Computed properties of Ca2Mg4Te3S3 (C2/m)

This crystal was derived from CaMg2S3 (P-3m1) by replacing 50% of the S by Te in an ordered pattern.

Structure relaxed by PBEsol in our DFT code. Also run on that structure: the hybrid HSE06 (our DFT code). Relaxed separately: the machine-learned potential PET-OMAD-S and r2SCAN (our DFT code).

Computing times, on virtual CPUs of a shared AMD EPYC server
Method | k-points | One run
PBEsol (our DFT code) | 6×6×6 | 1.8 min on 1 CPU
r2SCAN (our DFT code) | 6×6×6 | 68 s on 1 CPU
HSE06 (our DFT code) | 4×4×4 | 44 s on 4 CPUs
DSH (our DFT code) | 4×4×4 | 1.8 min on 4 CPUs
PET-OMAD-S | n/a | under 1 s on 1 CPU
One run is the wall time to compute the 12-atom cell from scratch, at fixed geometry with those k-points, plus any analysis of its bands, orbitals and charges, which differs between methods. One run of DSH (our DFT code) leaves out the run for its permittivity.

Spin-orbit coupling is left out of the properties listed below, though the crystal holds Te. The formation energy's elemental references include the S8 molecule.

Property | PBEsol | HSE06 | PET-OMAD-S | r2SCAN
Band gap (eV) | 1.40 | 2.18 | n/a | 1.94
Formation energy (eV/atom) | −1.321 | n/a | −1.326 | −1.520
Volume per atom (Å³) | 23.57 | n/a | 23.46 | 24.40
Bulk modulus (GPa) | 43 | n/a | 41 | 46
Harmonic-mean electron mass (m_e) | 0.417 | n/a | n/a | 0.458
Harmonic-mean hole mass (m_e) | 0.39 | n/a | n/a | 0.44
Long-wavelength refractive index | 2.60 | n/a | n/a | 2.40

In PBEsol the gap is indirect; the valence edge is mainly Te p; the conduction edge is mainly Mg s. GAM in the program VASP disagrees on the formation energy, giving −0.821 eV/atom.

At 0 K, PBEsol finds a vibration that is very soft or unstable. Its PBEsol energy of mixing from CaMg2S3 and CaMg2Te3 in the P-3m1 structure is +86 meV/atom.

The crystal is monoclinic, C2/m (No. 12), with a = 20.761 Å, b = 4.008 Å, c = 7.186 Å, β = 108.9°. Its sites are Mg 4i (0.0742, 0, 0.364), 4i (0.4163, 0, 0.079); S 2a (0, 0, 0), 4i (0.8414, 0, 0.148); Te 2d (0, 1/2, 1/2), 4i (0.6644, 0, 0.328); Ca 4i (0.2624, 0, 0.226). Ca has 3 S at 2.76 to 2.85 and 3 Te at 3.07 to 3.11 Å.